Sr2TiPbO6 (P4/mmm)

This crystal was modelled from Ba2TiSnO6 (P4/mmm; itself made from BaTiO3 by substitution) by replacing Ba by Sr, then replacing Sn by Pb.

How was it computed?
Structure relaxed by PBE in our DFT code. Also run on that structure: the hybrid HSE06 (our DFT code). Relaxed separately: the machine-learned potential MACE-MPA-0.

Computing times, on virtual CPUs of a shared Intel Xeon (Granite Rapids) server
Method | k-points | One run
PBE (our DFT code) | 6×6×3 | 11 s on 1 CPU
r2SCAN (VASP) | 6×6×3 | not given
HSE06 (our DFT code) | 4×4×2 | 2.4 min on 1 CPU
MACE-MPA-0 | n/a | under 1 s on 1 CPU
One run is the wall time to compute the 10-atom cell from scratch, at fixed geometry with those k-points, plus any analysis of its bands, orbitals and charges, which differs between methods.

A machine-learned potential finds that this structure, once disturbed, distorts and gains at least 80 meV per atom. Spin-orbit coupling is left out of the properties listed below, though the crystal holds Pb.

Where are the atoms?
The crystal is tetragonal (P4/mmm). Its primitive cell in JSON:
{"lattice_angstrom": [[0.0, 0.0, 4.1252], [-4.1252, 0.0, 0.0], [0.0, -8.1992, 0.0]], "species": ["O", "O", "O", "O", "O", "O", "Ti", "Pb", "Sr", "Sr"], "fractional": [[0.5, 0.0, 0.0], [0.0, 0.0, 0.732], [0.0, 0.5, 0.0], [0.5, 0.0, 0.5], [0.0, 0.0, 0.268], [0.0, 0.5, 0.5], [0.0, 0.0, 0.5], [0.0, 0.0, 0.0], [0.5, 0.5, 0.7307], [0.5, 0.5, 0.2693]]}

What does the calculation predict?
Property | Method and value
Band gap (eV) | PBE gives 0.22, HSE06 gives 1.13
Formation energy (eV/atom) | PBE gives −2.312, MACE-MPA-0 gives −2.491
Volume per atom (Å³) | PBE gives 13.95, MACE-MPA-0 gives 14.00
Bulk modulus (GPa) | PBE gives 133, MACE-MPA-0 gives 131
Shear modulus (GPa) | PBE gives 76, MACE-MPA-0 gives 74

What is known of its stability?
At 0 K, PBE finds it unstable, with imaginary vibration at the zone centre (down to 264i cm⁻¹).